Relaxed structures from a DFT study of As on N's site in BN (F-43m)

They can include metastable forms, forms that only their symmetry keeps from distorting, and reference structures, such as a clean host or a free molecule. Many lattices were held, and may come from another functional.

A supercell with the defect (1 As, 32 B and 31 N atoms, charge +2), relaxed in r2SCAN:
64
Lattice="0 7.2267 0 -7.2267 0 0 0 0 7.2267" pbc="T T T"
B -1.824 1.806 0.001
B -0.021 3.638 0.016
B -5.421 5.403 0.001
B -3.589 7.205 0.016
N -2.709 0.9 0.907
N -4.528 2.699 0.917
N -0.961 2.768 0.915
N -6.327 4.518 0.907
N -2.718 4.508 0.907
N -4.459 6.266 0.915
N -0.935 6.292 0.902
As -6.374 0.853 0.954
B -3.589 1.791 1.829
B -5.436 3.638 1.829
B -1.836 3.641 1.814
B -3.586 5.391 1.814
B -0.006 5.404 1.813
B -1.822 7.221 1.813
B -0.143 2.017 1.95
B -5.209 7.084 1.95
N -0.935 0.905 2.742
N -2.717 2.715 2.717
N -4.512 4.509 2.717
N -0.911 4.523 2.718
N -6.321 6.292 2.742
N -2.704 6.316 2.718
N -4.459 0.892 2.768
N -6.334 2.768 2.768
B -5.421 1.806 3.631
B -1.828 1.822 3.635
B -3.608 3.618 3.612
B -0.006 3.641 3.643
B -5.405 5.399 3.635
B -1.807 5.42 3.614
B -3.586 7.22 3.643
B -0.006 7.221 3.629
N -6.327 0.9 4.516
N -2.718 0.9 4.526
N -4.516 2.711 4.523
N -0.91 2.715 4.524
N -6.326 4.508 4.526
N -2.712 4.514 4.519
N -4.512 6.317 4.524
N -0.911 6.316 4.511
B -3.577 1.834 5.384
B -0.021 1.791 5.396
B -1.805 3.618 5.416
B -5.393 3.65 5.384
B -3.608 5.422 5.416
B -0.006 5.391 5.393
B -5.436 7.205 5.396
B -1.836 7.22 5.393
N -4.527 0.89 6.335
N -0.961 0.892 6.266
N -6.337 2.699 6.335
N -2.716 2.711 6.323
N -4.516 4.511 6.323
N -0.91 4.509 6.319
N -6.334 6.266 6.266
N -2.717 6.317 6.319
B -5.188 2.039 6.995
B -0.143 7.084 7.017
B -3.577 3.65 7.2
B -1.828 5.399 7.212

A supercell with the defect (1 As, 108 B and 107 N atoms, charge +2), relaxed in r2SCAN:
216
Lattice="0 10.84 0 -10.84 0 0 0 0 10.84" pbc="T T T"
B -5.406 1.804 0.002
B -0.023 3.652 0.017
B -9.036 5.434 0.002
B -1.817 5.43 -0.001
B -5.41 9.023 -0.001
B -7.188 10.817 0.017
N -6.314 0.899 0.907
N -2.713 0.906 0.901
N -8.138 2.702 0.914
N -4.518 2.712 0.903
N -0.966 2.78 0.915
N -9.94 4.526 0.907
N -6.322 4.518 0.902
N -2.732 4.538 0.904
N -8.128 6.322 0.903
N -4.519 6.321 0.901
N -0.907 6.326 0.902
N -9.934 8.126 0.901
N -6.302 8.108 0.904
N -2.719 8.121 0.899
N -8.06 9.874 0.915
N -4.513 9.933 0.902
N -0.934 9.906 0.895
As -9.987 0.853 0.954
B -1.831 0.001 1.805
B -7.188 1.79 1.829
B -3.618 1.812 1.812
B -5.413 3.615 1.811
B -9.05 3.652 1.829
B -1.853 3.663 1.816
B -7.225 5.427 1.811
B -3.623 5.431 1.808
B -0.01 5.436 1.817
B -9.028 7.222 1.812
B -5.409 7.217 1.808
B -1.813 7.225 1.807
B -10.839 9.009 1.805
B -7.176 8.987 1.816
B -3.615 9.027 1.807
B -5.404 10.83 1.817
B -0.144 2.027 1.951
B -8.813 10.696 1.951
N -4.513 0.904 2.713
N -0.934 0.911 2.74
N -6.319 2.711 2.712
N -2.723 2.722 2.718
N -8.128 4.521 2.712
N -4.521 4.52 2.711
N -0.915 4.538 2.721
N -9.936 6.326 2.713
N -6.32 6.319 2.711
N -2.714 6.329 2.711
N -8.117 8.116 2.718
N -4.511 8.126 2.711
N -0.902 8.129 2.709
N -9.929 9.906 2.74
N -6.302 9.925 2.721
N -2.711 9.937 2.709
N -8.06 0.891 2.772
N -9.949 2.78 2.772
B -10.839 0.001 3.638
B -3.615 0 3.619
B -9.026 1.814 3.646
B -5.41 1.807 3.624
B -1.839 1.829 3.645
B -7.223 3.617 3.619
B -3.622 3.624 3.621
B -9.033 5.43 3.624
B -5.418 5.421 3.616
B -1.815 5.434 3.621
B -7.216 7.218 3.621
B -3.612 7.228 3.615
B 0 7.225 3.619
B -9.011 9.001 3.645
B -5.406 9.025 3.621
B -1.807 9.033 3.614
B -0.009 3.663 3.66
B -7.176 10.831 3.66
N -9.934 0.906 4.52
N -6.302 0.903 4.538
N -2.719 0.907 4.525
N -8.126 2.714 4.525
N -4.518 2.715 4.521
N -0.911 2.722 4.53
N -9.937 4.538 4.538
N -6.323 4.517 4.517
N -2.714 4.523 4.52
N -8.125 6.322 4.521
N -4.516 6.324 4.517
N -0.905 6.329 4.521
N -9.933 8.121 4.525
N -6.317 8.126 4.52
N -2.708 8.132 4.515
N -8.117 9.929 4.53
N -4.511 9.935 4.521
N -0.902 9.937 4.517
B -1.813 0 5.422
B -7.218 1.808 5.426
B -3.619 1.812 5.426
B -0.006 1.812 5.425
B -9.032 3.622 5.426
B -5.417 3.619 5.419
B -1.815 3.624 5.428
B -7.221 5.423 5.419
B -3.614 5.425 5.421
B -0.001 5.431 5.43
B -9.028 7.22 5.426
B -5.415 7.226 5.421
B -1.809 7.228 5.419
B -7.216 9.025 5.428
B -3.612 9.031 5.419
B 0 9.027 5.422
B -9.028 10.834 5.425
B -5.409 10.839 5.43
N -8.128 0.904 6.324
N -4.519 0.905 6.325
N -0.907 0.904 6.32
N -9.936 2.712 6.324
N -6.321 2.713 6.325
N -2.714 2.715 6.324
N -8.126 4.519 6.325
N -4.517 4.519 6.323
N -0.905 4.52 6.328
N -9.935 6.321 6.325
N -6.321 6.323 6.323
N -2.711 6.324 6.323
N -8.125 8.126 6.324
N -4.516 8.129 6.323
N -0.905 8.126 6.318
N -9.936 9.933 6.32
N -6.32 9.935 6.328
N -2.714 9.935 6.318
B -9.036 1.804 7.212
B -5.411 1.813 7.218
B -1.817 1.807 7.217
B -7.213 3.627 7.21
B -3.613 3.619 7.224
B -0.005 3.615 7.22
B -9.027 5.429 7.218
B -5.414 5.426 7.221
B -1.81 5.421 7.225
B -7.221 7.227 7.224
B -3.614 7.226 7.222
B -0.001 7.217 7.216
B -9.033 9.023 7.217
B -5.418 9.03 7.225
B -1.815 9.025 7.213
B -7.225 10.835 7.22
B -3.623 10.839 7.216
B -0.01 10.83 7.211
N -9.94 0.899 8.121
N -6.322 0.904 8.128
N -2.732 0.903 8.108
N -8.126 2.714 8.125
N -4.518 2.713 8.127
N -0.905 2.711 8.125
N -9.936 4.518 8.128
N -6.321 4.519 8.127
N -2.711 4.517 8.13
N -8.126 6.321 8.127
N -4.517 6.323 8.127
N -0.904 6.319 8.126
N -9.937 8.108 8.108
N -6.323 8.129 8.13
N -2.714 8.126 8.123
N -8.129 9.935 8.125
N -4.521 9.935 8.126
N -0.915 9.925 8.108
B -7.175 1.839 8.982
B -3.62 1.808 9.025
B -0.023 1.79 8.995
B -5.404 3.627 9.019
B -1.812 3.617 9.03
B -9.001 3.665 8.982
B -7.213 5.436 9.019
B -3.613 5.423 9.028
B -0.005 5.427 9.031
B -9.032 7.22 9.025
B -5.417 7.227 9.028
B -1.815 7.218 9.023
B -7.223 9.028 9.03
B -3.622 9.025 9.023
B -0.009 8.987 8.983
B -9.05 10.817 8.995
B -5.413 10.835 9.031
B -1.853 10.831 8.983
N -8.138 0.893 9.944
N -4.518 0.904 9.935
N -0.966 0.891 9.867
N -9.947 2.702 9.944
N -6.319 2.714 9.932
N -2.718 2.714 9.932
N -8.126 4.521 9.932
N -4.518 4.519 9.933
N -0.905 4.521 9.935
N -9.936 6.322 9.935
N -6.321 6.321 9.933
N -2.714 6.322 9.932
N -8.126 8.122 9.932
N -4.518 8.126 9.932
N -0.911 8.116 9.924
N -9.949 9.874 9.867
N -6.319 9.935 9.935
N -2.723 9.929 9.924
B -8.797 2.043 10.603
B -0.144 10.696 10.619
B -1.839 1.814 10.833
B -3.62 3.622 10.838
B -7.175 3.665 10.807
B -5.411 5.429 10.833
B -7.218 7.22 10.838
B -3.619 7.22 10.835
B -0.006 7.222 10.835
B -9.026 9.001 10.833
B -1.839 9.001 10.818
B -3.618 10.834 10.835

A supercell with the defect (1 As, 32 B and 31 N atoms, charge +2), relaxed in HSE06 with r2SCAN's correction to the forces for the k-mesh:
64
Lattice="0 7.1949 0 -7.1949 0 0 0 0 7.1949" pbc="T T T"
B -0.017 3.625 0.012
B -3.569 7.177 0.012
As -6.344 0.85 0.948
N -2.695 0.898 0.9
N -4.507 2.688 0.911
N -0.955 2.758 0.907
N -6.296 4.5 0.9
N -2.704 4.491 0.9
N -4.436 6.24 0.907
N -0.927 6.268 0.893
B -3.569 1.786 1.815
B -5.408 3.625 1.815
B -1.824 3.629 1.802
B -3.566 5.37 1.802
B -0.001 5.385 1.799
B -1.809 7.193 1.799
B -0.141 2.015 1.94
B -5.179 7.053 1.94
N -0.927 0.905 2.725
N -2.703 2.705 2.701
N -4.49 4.492 2.701
N -0.904 4.505 2.702
N -6.289 6.268 2.725
N -2.689 6.291 2.702
N -4.436 0.891 2.753
N -6.303 2.758 2.753
B -5.392 1.802 3.609
B -1.815 1.816 3.614
B -3.589 3.606 3.592
B -0.003 3.629 3.622
B -5.378 5.379 3.614
B -1.795 5.4 3.593
B -3.566 7.191 3.622
B -0.001 7.194 3.607
N -6.296 0.898 4.493
N -2.704 0.898 4.502
N -4.494 2.701 4.5
N -0.903 2.705 4.501
N -6.297 4.491 4.502
N -2.698 4.497 4.496
N -4.49 6.291 4.501
N -0.904 6.291 4.487
B -3.557 1.828 5.356
B -0.017 1.786 5.367
B -5.367 3.637 5.356
B -1.794 3.606 5.387
B -3.588 5.4 5.387
B -0.003 5.37 5.364
B -5.408 7.177 5.367
B -1.824 7.191 5.364
N -0.955 0.891 6.235
N -6.303 6.24 6.235
N -4.507 0.886 6.305
N -6.308 2.688 6.305
N -2.701 2.701 6.292
N -4.494 4.493 6.292
N -0.903 4.492 6.288
N -2.703 6.291 6.288
B -5.145 2.049 6.943
B -0.141 7.053 6.978
B -1.811 1.802 7.191
B -3.557 3.637 7.165
B -5.392 5.383 7.191
B -1.815 5.379 7.176

A supercell with the defect (1 As, 32 B and 31 N atoms, charge +2), relaxed in PBEsol with r2SCAN's correction to the forces for the k-mesh:
64
Lattice="0 7.2134 0 -7.2134 0 0 0 0 7.2134" pbc="T T T"
N -2.703 0.905 0.897
As -6.343 0.951 0.851
N -0.921 2.729 0.896
N -4.444 2.771 0.889
N -6.311 4.506 0.898
N -2.708 4.517 0.898
N -4.521 6.323 0.883
N -0.955 6.252 0.897
B -1.816 0.003 1.8
B -3.583 1.828 1.78
B -5.402 3.623 1.797
B -1.815 3.626 1.824
B -3.572 5.378 1.834
B -0.012 5.383 1.794
B -0.136 1.945 2.026
B -5.209 6.983 2.034
N -4.52 0.919 2.694
N -2.708 2.709 2.707
N -4.505 4.513 2.706
N -0.907 4.512 2.71
N -6.32 6.291 2.725
N -2.71 6.312 2.703
N -0.955 0.905 2.764
N -6.319 2.763 2.765
B -0.012 0.009 3.633
B -5.418 1.825 3.63
B -1.826 1.817 3.631
B -3.598 3.608 3.608
B -0.002 3.639 3.635
B -5.39 5.378 3.638
B -1.799 5.406 3.61
B -3.572 7.182 3.638
N -6.311 0.904 4.51
N -2.708 0.904 4.499
N -4.498 2.714 4.498
N -0.907 2.712 4.512
N -6.316 4.517 4.499
N -2.704 4.511 4.504
N -4.505 6.309 4.502
N -0.908 6.305 4.504
B -5.402 0.005 5.392
B -7.206 1.82 5.392
B -3.578 1.817 5.38
B -5.396 3.637 5.379
B -1.8 3.609 5.407
B -3.598 5.408 5.408
B -0.002 5.381 5.376
B -1.815 7.192 5.39
N -4.444 0.913 6.245
N -0.922 0.906 6.285
N -2.694 2.712 6.304
N -6.301 2.762 6.253
N -4.498 4.518 6.302
N -0.907 4.504 6.304
N -6.319 6.251 6.252
N -2.708 6.309 6.307
B -5.227 1.96 7.056
B -0.136 6.991 7.07
B -3.584 0.023 7.188
B -1.812 1.809 7.207
B -7.205 3.623 7.196
B -3.578 3.636 7.199
B -5.418 5.386 7.19
B -1.826 5.385 7.199
